Crystal record: Ni2AuAlSb2 (R3m)

The starting structure is that of NiZnSb (F-43m), with Zn replaced by equal parts of Au and Al in one ordered arrangement.

We optimised the atoms and lattice with plane-wave PBEsol in VASP, keeping the symmetry. For comparison we relaxed it with the machine-learned potential MACE-MPA-0.

Computing times, on virtual CPUs of a shared server
Method | k-points | One run
PBEsol (VASP) | 9×9×9 | 2 min on 1 CPU
MACE-MPA-0 | n/a | under 1 s on 1 CPU
One run is the wall time to compute the 6-atom cell from scratch, at fixed geometry with those k-points, plus any analysis of its bands, orbitals and charges, which differs between methods.

The density of states is a broadened average over interpolated bands, and can be 20% or more from the value at the Fermi level itself. The properties listed below are for a state with no moment on Ni.

Formation energy (eV/atom): PBEsol gives −0.259, MACE-MPA-0 gives −0.243
Volume per atom (Å³): PBEsol gives 17.52, MACE-MPA-0 gives 18.32
Bulk modulus (GPa): MACE-MPA-0 gives 98
Density of states at E_F (states/eV per atom): PBEsol gives 0.40

It has no band gap in PBEsol.

At 0 K, MACE-MPA-0 finds no imaginary vibration in a supercell of 24 atoms.

The crystal is trigonal (R3m). Its primitive cell in extended XYZ format, in Å:
6
Lattice="2.0803 3.6032 0 -2.0803 3.6032 0 0 -2.4021 7.0127" pbc="T T T"
Al 0 2.402 6.135
Ni 0 4.804 6.896
Ni 0 2.402 3.672
Sb 0 4.804 4.381
Sb 0 2.402 0.916
Au 0 0 2.545